Relaxed structures: Rb2NaNbOF5

One point defect at a time was put into Rb2NaNbOF5: F vacancy (2-fold site); F vacancy (4-fold site); Rb vacancy. The perfect cell has 30 atoms. Its lattice was held, and the atoms relaxed.

Rb2NaNbOF5 (I4mm), relaxed in r2SCAN:
{"group": "I4mm", "cell": {"a": 6.13, "c": 8.54}, "sites": [["F", "2a", 0, 0, 0.515], ["F", "8c", 0.2375, 0.2375, 0.739], ["Na", "2a", 0, 0, 0.2456], ["Nb", "2a", 0, 0, 0.765], ["O", "2a", 0, 0, 0.9727], ["Rb", "4b", 0, 0.5, 0.4995]]}

Rb2NaNbOF5 (I4mm), relaxed in PBEsol:
{"group": "I4mm", "cell": {"a": 6.128, "c": 8.545}, "sites": [["F", "2a", 0, 0, 0.5159], ["F", "8c", 0.2365, 0.2365, 0.7386], ["Na", "2a", 0, 0, 0.2452], ["Nb", "2a", 0, 0, 0.7647], ["O", "2a", 0, 0, 0.9728], ["Rb", "4b", 0, 0.5, 0.0002]]}

Rb2NaNbOF5 (I4mm), relaxed in r2SCAN+D3(BJ):
{"group": "I4mm", "cell": {"a": 6.095, "c": 8.49}, "sites": [["F", "2a", 0, 0, 0.4858], ["F", "8c", 0.2385, 0.2385, 0.261], ["Na", "2a", 0, 0, 0.754], ["Nb", "2a", 0, 0, 0.2349], ["O", "2a", 0, 0, 0.0261], ["Rb", "4b", 0, 0.5, 0.0009]]}

A neutral F vacancy (2-fold site) in Rb2NaNbOF5 (I4mm), 30-atom cell, relaxed in r2SCAN:
29
Lattice="-6.1302 0 0 0 -6.1302 0 -3.0651 -3.0651 12.8097" pbc="T T T"
O -6.13 -6.13 0.038
Nb -6.13 -6.13 1.782
Na -3.065 -3.065 2.213
F -4.726 -4.726 2.433
F -1.404 -4.726 2.433
F -4.726 -1.404 2.433
F -1.404 -1.404 2.433
Rb -3.065 -6.13 4.321
Rb -6.13 -3.065 4.321
O -3.065 -3.065 4.454
Nb -3.065 -3.065 6.225
F -4.561 -4.561 6.41
F -1.569 -4.561 6.41
F -4.561 -1.569 6.41
F -1.569 -1.569 6.41
Na -6.13 -6.13 6.618
F -3.065 -3.065 8.354
Rb -3.065 -6.13 8.52
Rb -6.13 -3.065 8.52
O -6.13 -6.13 8.799
Nb -6.13 -6.13 10.574
Na -3.065 -3.065 10.593
F -7.601 -7.601 10.783
F -4.659 -7.601 10.783
F -7.601 -4.659 10.783
F -4.659 -4.659 10.783
F -6.13 -6.13 12.734
Rb -3.065 -6.13 12.724
Rb -6.13 -3.065 12.724

A neutral F vacancy (2-fold site) in Rb2NaNbOF5 (I4mm), 30-atom cell, relaxed in PBEsol:
29
Lattice="-6.1283 0 0 0 -6.1283 0 -3.0642 -3.0642 12.8179" pbc="T T T"
O -6.128 -6.128 0.151
Nb -6.128 -6.128 1.913
F -4.692 -4.692 2.233
F -1.436 -4.692 2.233
Na -3.064 -3.064 2.191
F -4.692 -1.436 2.233
F -1.436 -1.436 2.233
Rb -3.064 -6.128 4.282
Rb -6.128 -3.064 4.282
O -3.064 -3.064 4.51
Nb -3.064 -3.064 6.291
Na -6.128 -6.128 6.511
F -4.512 -4.512 6.528
F -1.616 -4.512 6.528
F -4.512 -1.616 6.528
F -1.616 -1.616 6.528
F -3.064 -3.064 8.418
Rb -3.064 -6.128 8.55
Rb -6.128 -3.064 8.55
O -6.128 -6.128 8.793
Nb -6.128 -6.128 10.57
Na -3.064 -3.064 10.669
F -7.581 -7.581 10.79
F -4.676 -7.581 10.79
F -7.581 -4.676 10.79
F -4.676 -4.676 10.79
F -6.128 -6.128 12.697
Rb -3.064 -6.128 12.783
Rb -6.128 -3.064 12.783

A neutral F vacancy (2-fold site) in Rb2NaNbOF5 (I4mm), 30-atom cell, relaxed in r2SCAN+D3(BJ):
29
Lattice="-6.0951 0 0 0 -6.0951 0 -3.0476 -3.0476 12.7353" pbc="T T T"
O -6.095 -6.095 0.032
Nb -6.095 -6.095 1.775
Na -3.048 -3.048 2.194
F -4.692 -4.692 2.419
F -1.403 -4.692 2.419
F -4.692 -1.403 2.419
F -1.403 -1.403 2.419
Rb -3.048 -6.095 4.3
Rb -6.095 -3.048 4.3
O -3.048 -3.048 4.418
Nb -3.048 -3.048 6.188
F -4.54 -4.54 6.37
F -1.555 -4.54 6.37
F -4.54 -1.555 6.37
F -1.555 -1.555 6.37
Na -6.095 -6.095 6.565
F -3.048 -3.048 8.312
Rb -3.048 -6.095 8.475
Rb -6.095 -3.048 8.475
O -6.095 -6.095 8.737
Nb -6.095 -6.095 10.511
Na -3.048 -3.048 10.53
F -7.563 -7.563 10.721
F -4.628 -7.563 10.721
F -7.563 -4.628 10.721
F -4.628 -4.628 10.721
F -6.095 -6.095 12.667
Rb -3.048 -6.095 12.665
Rb -6.095 -3.048 12.665

A neutral F vacancy (4-fold site) in Rb2NaNbOF5 (I4mm), 30-atom cell, relaxed in r2SCAN:
29
Lattice="-6.1302 0 0 0 -6.1302 0 -3.0651 -3.0651 12.8097" pbc="T T T"
O -0.299 -5.831 0.236
Nb -6.092 -6.168 1.962
F -4.618 -4.817 2.123
F -1.313 -1.513 2.123
Na -3.06 -3.07 2.182
F -4.64 -1.49 2.613
F -6.099 -6.161 4.176
Rb -2.989 -6.181 4.334
Rb -6.08 -3.141 4.334
O -2.975 -3.155 4.522
Nb -3.033 -3.097 6.295
Na -6.106 -6.155 6.414
F -4.494 -4.535 6.522
F -4.484 -1.646 6.504
F -1.595 -1.637 6.522
F -1.589 -4.542 6.564
F -3.059 -3.071 8.427
Rb -3.082 -6.132 8.54
Rb -6.128 -3.048 8.54
O -6.167 -6.093 8.747
Nb -6.168 -6.092 10.517
F -7.62 -7.552 10.737
F -4.716 -7.544 10.689
F -4.709 -4.64 10.737
Na -3.115 -3.016 10.725
F -7.628 -4.633 10.754
Rb -6.17 -9.169 12.71
F -6.165 -6.095 12.661
Rb -3.092 -6.09 12.71

A neutral F vacancy (4-fold site) in Rb2NaNbOF5 (I4mm), 30-atom cell, relaxed in PBEsol:
29
Lattice="-6.1283 0 0 0 -6.1283 0 -3.0642 -3.0642 12.8179" pbc="T T T"
O -0.308 -5.82 0.24
Nb -6.088 -6.168 1.963
F -4.612 -4.821 2.131
F -1.307 -1.517 2.131
Na -3.029 -3.099 2.185
F -4.649 -1.479 2.615
F -6.115 -6.141 4.166
Rb -2.973 -6.177 4.292
Rb -6.079 -3.155 4.292
O -2.982 -3.147 4.537
Nb -3.037 -3.092 6.311
Na -6.106 -6.151 6.41
F -4.485 -4.519 6.539
F -4.475 -1.653 6.524
F -1.609 -1.643 6.539
F -1.603 -4.526 6.579
F -3.059 -3.069 8.436
Rb -3.08 -6.126 8.544
Rb -6.131 -3.048 8.544
O -6.171 -6.086 8.75
Nb -6.167 -6.09 10.524
F -7.606 -7.54 10.738
F -4.725 -7.532 10.683
F -4.717 -4.651 10.738
F -7.614 -4.643 10.757
Na -3.112 -3.016 10.752
F -6.16 -6.096 12.646
Rb -6.156 -9.167 12.742
Rb -3.09 -6.101 12.742

A neutral F vacancy (4-fold site) in Rb2NaNbOF5 (I4mm), 30-atom cell, relaxed in r2SCAN+D3(BJ):
29
Lattice="-6.0951 0 0 0 -6.0951 0 -3.0476 -3.0476 12.7353" pbc="T T T"
O -0.302 -5.793 0.226
Nb -6.058 -6.132 1.949
F -4.586 -4.779 2.112
F -1.316 -1.509 2.112
Na -3.041 -3.054 2.164
F -4.608 -1.487 2.597
F -6.064 -6.126 4.157
Rb -2.966 -6.143 4.304
Rb -6.048 -3.129 4.304
O -2.956 -3.139 4.485
Nb -3.016 -3.079 6.256
Na -6.07 -6.12 6.375
F -4.474 -4.514 6.484
F -1.575 -4.52 6.526
F -4.464 -1.631 6.465
F -1.582 -1.621 6.484
F -3.042 -3.053 8.385
Rb -3.065 -6.097 8.494
Rb -6.093 -3.03 8.494
O -6.131 -6.059 8.687
Nb -6.133 -6.058 10.456
F -4.684 -7.506 10.626
F -7.581 -7.514 10.676
F -7.589 -4.601 10.691
F -4.676 -4.609 10.676
Na -3.097 -2.999 10.664
Rb -6.139 -9.119 12.646
F -6.13 -6.061 12.595
Rb -3.071 -6.051 12.646

A neutral Rb vacancy in Rb2NaNbOF5 (I4mm), 30-atom cell, relaxed in r2SCAN:
29
Lattice="-6.1302 0 0 0 -6.1302 0 -3.0651 -3.0651 12.8097" pbc="T T T"
O -6.13 -6.13 0.27
Nb -6.13 -6.13 2.014
Na -3.065 -3.065 2.077
F -4.671 -4.753 2.3
F -1.46 -4.753 2.3
F -4.671 -1.377 2.3
F -1.46 -1.377 2.3
F -6.13 -6.13 4.183
Rb -6.13 -3.065 4.215
Rb -3.065 -6.13 4.307
O -3.065 -3.065 4.51
Nb -3.065 -3.065 6.281
Na -6.13 -6.13 6.45
F -4.506 -4.511 6.501
F -1.624 -4.511 6.501
F -4.506 -1.619 6.501
F -1.624 -1.619 6.501
F -3.065 -3.065 8.408
Rb -6.13 -3.065 8.547
Rb -3.065 -6.13 8.622
O -6.13 -6.13 8.779
Nb -6.13 -6.13 10.558
F -7.512 -7.61 10.679
F -4.749 -7.61 10.679
F -7.512 -4.65 10.679
F -4.749 -4.65 10.679
Na -3.065 -3.065 10.781
F -6.13 -6.13 12.626
Rb -6.13 -3.065 12.793

A neutral Rb vacancy in Rb2NaNbOF5 (I4mm), 30-atom cell, relaxed in PBEsol:
29
Lattice="-6.1283 0 0 0 -6.1283 0 -3.0642 -3.0642 12.8179" pbc="T T T"
O -6.128 -6.128 0.28
Nb -6.128 -6.128 2.03
Na -3.064 -3.064 2.072
F -4.673 -4.755 2.312
F -1.456 -4.755 2.312
F -4.673 -1.373 2.312
F -1.456 -1.373 2.312
F -6.128 -6.128 4.187
Rb -6.128 -3.064 4.2
Rb -3.064 -6.128 4.301
O -3.064 -3.064 4.513
Nb -3.064 -3.064 6.289
Na -6.128 -6.128 6.457
F -4.496 -4.502 6.507
F -1.633 -4.502 6.507
F -4.496 -1.626 6.507
F -1.633 -1.626 6.507
F -3.064 -3.064 8.404
Rb -3.064 -6.128 8.638
Rb -6.128 -3.064 8.558
O -6.128 -6.128 8.774
Nb -6.128 -6.128 10.559
F -7.502 -7.607 10.68
F -4.754 -7.607 10.68
F -7.502 -4.65 10.68
F -4.754 -4.65 10.68
Na -3.064 -3.064 10.804
F -6.128 -6.128 12.618
Rb -6.128 -3.064 12.791

A neutral Rb vacancy in Rb2NaNbOF5 (I4mm), 30-atom cell, relaxed in r2SCAN+D3(BJ):
29
Lattice="-6.0951 0 0 0 -6.0951 0 -3.0476 -3.0476 12.7353" pbc="T T T"
O -6.095 -6.095 0.254
Nb -6.095 -6.095 1.997
Na -3.048 -3.048 2.068
F -4.639 -4.719 2.283
F -1.456 -4.719 2.283
F -4.639 -1.376 2.283
F -1.456 -1.376 2.283
F -6.095 -6.095 4.161
Rb -6.095 -3.048 4.196
Rb -3.048 -6.095 4.287
O -3.048 -3.048 4.473
Nb -3.048 -3.048 6.243
Na -6.095 -6.095 6.412
F -4.487 -4.492 6.463
F -1.608 -4.492 6.463
F -4.487 -1.603 6.463
F -1.608 -1.603 6.463
F -3.048 -3.048 8.367
Rb -6.095 -3.048 8.496
Rb -3.048 -6.095 8.57
O -6.095 -6.095 8.723
Nb -6.095 -6.095 10.502
F -7.476 -7.571 10.622
F -4.714 -7.571 10.622
F -7.476 -4.62 10.622
F -4.714 -4.62 10.622
Na -3.048 -3.048 10.71
F -6.095 -6.095 12.565
Rb -6.095 -3.048 12.725
